Relaxed structures: AsS

One point defect at a time was put into AsS: S vacancy; S-on-As antisite; F interstitial. The perfect cell has 36 atoms. Its lattice was held, and the atoms relaxed.

A neutral S vacancy in AsS (C2/m), 36-atom cell, relaxed in rVV10:
35
Lattice="6.9094 -5.1853 -4.4643 -6.9094 -5.1853 4.4643 -5.5773 -5.1853 -8.6124" pbc="T T T"
As -0.104 -10.384 -10.519
S -3.441 -13.827 -9.768
S 2.939 -8.642 -9.82
S -3.515 -10.362 -9.723
S -3.515 -6.922 -9.723
S -1.077 -8.642 -7.649
As 1.891 -6.907 -6.905
As -4.56 -12.1 -6.823
As -4.559 -8.642 -6.841
As -4.56 -5.185 -6.823
As -7.013 -12.085 -6.055
As -0.549 -10.351 -6.136
As -7.015 -8.642 -6.08
As -0.549 -6.933 -6.136
S 2.479 -5.173 -5.452
S -3.96 -10.359 -5.37
S 2.408 -8.642 -5.419
S -3.96 -6.926 -5.37
S -1.556 -5.28 -3.259
S -8.078 -10.37 -3.1
S -8.078 -6.914 -3.1
As 1.355 -6.929 -2.538
As 1.393 -3.457 -2.525
As -5.074 -8.642 -2.431
As -5.019 -5.192 -2.441
As -1.062 -10.234 -1.844
As -1.062 -7.05 -1.844
As -1.08 -3.457 -1.832
As -7.509 -8.642 -1.625
S -4.43 -6.926 -0.987
S -1.973 -8.642 1.098
S -1.974 -5.189 1.059
S -1.974 -1.725 1.059
S -8.466 -6.818 1.205
As -5.555 -5.17 1.926

A neutral S vacancy in AsS (C2/m), 36-atom cell, relaxed in r2SCAN+D3(BJ) (doubtful: it relaxed to a cell whose proportions differ from the given one's by over 8%):
35
Lattice="7.0473 -5.0024 -4.9156 -7.0473 -5.0024 4.9156 -5.2178 -5.0024 -8.7542" pbc="T T T"
As 0.368 -10.021 -10.914
S 3.363 -8.337 -10.37
S -2.925 -13.34 -10.197
S -3.16 -10.01 -10.107
S -3.16 -6.664 -10.107
S -0.87 -8.337 -7.814
As 2.071 -6.66 -7.282
As -4.349 -11.686 -6.882
As -4.344 -8.337 -6.943
As -4.349 -4.989 -6.882
As -0.245 -9.982 -6.361
As -0.245 -6.693 -6.361
As -6.665 -8.337 -6.051
As -6.68 -11.656 -5.998
S 2.73 -8.337 -5.883
S 2.755 -4.993 -5.888
S -3.673 -9.986 -5.515
S -3.673 -6.689 -5.515
S -1.469 -5.138 -3.251
S -7.999 -10.001 -2.8
S -7.999 -6.673 -2.8
As 1.407 -6.699 -2.755
As 1.39 -3.335 -2.745
As -4.977 -5.012 -2.367
As -5.032 -8.337 -2.347
As -0.937 -3.335 -1.875
As -0.877 -9.832 -1.843
As -0.877 -6.842 -1.843
As -7.329 -8.337 -1.389
S -4.292 -6.679 -0.973
S -2.075 -5.015 1.298
S -2.075 -1.655 1.298
S -2.111 -8.337 1.366
S -8.516 -6.534 1.665
As -5.641 -4.973 2.161

A neutral S-on-As antisite in AsS (C2/m), 36-atom cell, relaxed in rVV10:
36
Lattice="6.9094 -5.1853 -4.4643 -6.9094 -5.1853 4.4643 -5.5773 -5.1853 -8.6124" pbc="T T T"
As -0.091 -10.371 -10.521
S 2.967 -8.642 -9.894
S -3.541 -10.377 -9.734
S -3.541 -6.907 -9.734
S -3.623 -13.827 -9.58
S -1.301 -8.642 -7.696
As 1.949 -6.905 -7.164
As -4.557 -12.079 -6.865
As -4.54 -8.642 -6.874
As -4.557 -5.206 -6.865
As -0.443 -10.313 -6.285
As -0.443 -6.971 -6.285
As -7 -12.099 -6.057
As -6.944 -8.642 -6.017
S 2.543 -8.642 -5.788
S -3.987 -10.358 -5.391
S -3.987 -6.926 -5.391
S 2.354 -5.585 -5.397
S -1.559 -5.193 -3.289
S -1.63 -8.642 -3.227
S -7.991 -10.312 -3.111
S -7.991 -6.972 -3.111
As -4.96 -5.194 -2.7
As 1.438 -3.457 -2.577
As 1.406 -6.964 -2.513
As -1.056 -10.378 -1.778
As -1.056 -6.906 -1.778
As -1.024 -3.457 -1.816
As -7.502 -8.642 -1.552
S -5.053 -8.642 -1.611
S -4.555 -6.514 -0.933
S -2.07 -8.642 1.11
S -2.037 -5.166 1.137
S -2.037 -1.748 1.137
S -8.468 -6.906 1.175
As -5.503 -5.135 1.951

A neutral S-on-As antisite in AsS (C2/m), 36-atom cell, relaxed in r2SCAN+D3(BJ) (doubtful: it relaxed to a cell whose proportions differ from the given one's by over 8%):
36
Lattice="7.0473 -5.0024 -4.9156 -7.0473 -5.0024 4.9156 -5.2178 -5.0024 -8.7542" pbc="T T T"
As 0.384 -9.995 -10.939
S 3.428 -8.337 -10.495
S -3.083 -10.006 -10.136
S -3.083 -6.668 -10.136
S -3.105 -13.34 -10.025
S -1.1 -8.337 -7.847
As 2.098 -6.686 -7.46
As -4.353 -11.661 -6.949
As -4.361 -8.337 -6.946
As -4.353 -5.014 -6.949
As -0.181 -9.933 -6.484
As -0.181 -6.742 -6.484
S 2.833 -8.337 -6.102
As -6.664 -11.682 -6.024
As -6.639 -8.337 -5.98
S 2.548 -5.264 -5.812
S -3.694 -10.002 -5.536
S -3.694 -6.673 -5.536
S -1.507 -5.018 -3.243
S -1.618 -8.337 -3.133
S -7.858 -9.95 -2.836
S -7.858 -6.725 -2.836
As 1.459 -3.335 -2.785
As 1.431 -6.711 -2.718
As -4.95 -4.987 -2.544
S -4.933 -8.337 -1.864
As -0.844 -3.335 -1.854
As -0.871 -10.02 -1.788
As -0.871 -6.655 -1.788
As -7.256 -8.337 -1.365
S -4.499 -6.409 -0.897
S -2.151 -8.337 1.326
S -2.112 -4.991 1.359
S -2.112 -1.678 1.359
S -8.555 -6.654 1.672
As -5.616 -4.961 2.197

A neutral F interstitial in AsS (C2/m), 36-atom cell, relaxed in rVV10:
37
Lattice="6.9094 -5.1853 -4.4643 -6.9094 -5.1853 4.4643 -5.5773 -5.1853 -8.6124" pbc="T T T"
As -0.061 -10.371 -10.409
S -3.47 -13.839 -9.736
S -3.542 -10.371 -9.669
S 2.903 -8.596 -9.741
S -3.47 -6.902 -9.736
S -0.993 -8.606 -7.654
As 1.923 -6.852 -6.995
As -4.505 -12.125 -6.86
As -4.505 -8.616 -6.86
As -4.531 -5.185 -6.706
As -0.455 -10.371 -6.217
As -0.489 -6.927 -6.106
As -6.919 -12.05 -5.948
As -6.919 -8.691 -5.948
S -3.51 -10.371 -5.714
S 2.616 -5.185 -5.516
S 2.451 -8.618 -5.383
S -4.007 -6.96 -5.277
F -5.713 -10.371 -3.925
S -1.55 -8.654 -3.215
S -7.902 -6.95 -3.19
S -1.491 -5.185 -3.248
S -8.367 -10.371 -2.855
As 1.52 -6.912 -2.558
As 1.52 -3.459 -2.558
As -4.986 -8.704 -2.531
As -4.881 -5.185 -2.371
As -0.901 -10.371 -1.773
As -0.926 -6.921 -1.782
As -0.926 -3.45 -1.782
As -7.399 -8.629 -1.642
S -4.458 -6.938 -0.918
S -1.909 -8.619 1.2
S -8.46 -6.902 1.249
S -2.049 -5.185 1.2
S -1.909 -1.751 1.2
As -5.363 -5.185 1.852

A neutral F interstitial in AsS (C2/m), 36-atom cell, relaxed in r2SCAN+D3(BJ) (doubtful: it relaxed to a cell whose proportions differ from the given one's by over 8%):
37
Lattice="7.0473 -5.0024 -4.9156 -7.0473 -5.0024 4.9156 -5.2178 -5.0024 -8.7542" pbc="T T T"
As 0.467 -10.005 -10.88
S 3.379 -8.308 -10.394
S -3.043 -13.344 -10.07
S -3.043 -6.665 -10.07
S -3.067 -10.005 -10.003
S -0.789 -8.32 -7.82
As 2.194 -6.652 -7.404
As -4.347 -11.69 -6.927
As -4.347 -8.32 -6.927
As -4.263 -5.002 -6.877
As -0.197 -10.005 -6.407
As -0.109 -6.668 -6.412
S 2.91 -5.002 -6.007
As -6.637 -11.659 -5.897
As -6.637 -8.351 -5.897
S -3.337 -10.005 -5.798
S 2.718 -8.3 -5.743
S -3.668 -6.699 -5.479
F -5.491 -10.005 -3.824
S -1.447 -8.336 -3.248
S -1.471 -5.002 -3.233
S -7.837 -6.687 -2.904
S -8.155 -10.005 -2.682
As 1.52 -6.653 -2.692
As 1.52 -3.352 -2.692
As -4.853 -8.355 -2.489
As -4.848 -5.002 -2.207
As -0.797 -10.005 -1.842
As -0.825 -6.673 -1.823
As -0.825 -3.332 -1.823
As -7.156 -8.339 -1.497
S -4.329 -6.707 -0.828
S -2.029 -8.322 1.405
S -2.029 -1.683 1.405
S -2.157 -5.002 1.468
S -8.494 -6.671 1.668
As -5.504 -5.002 2.171
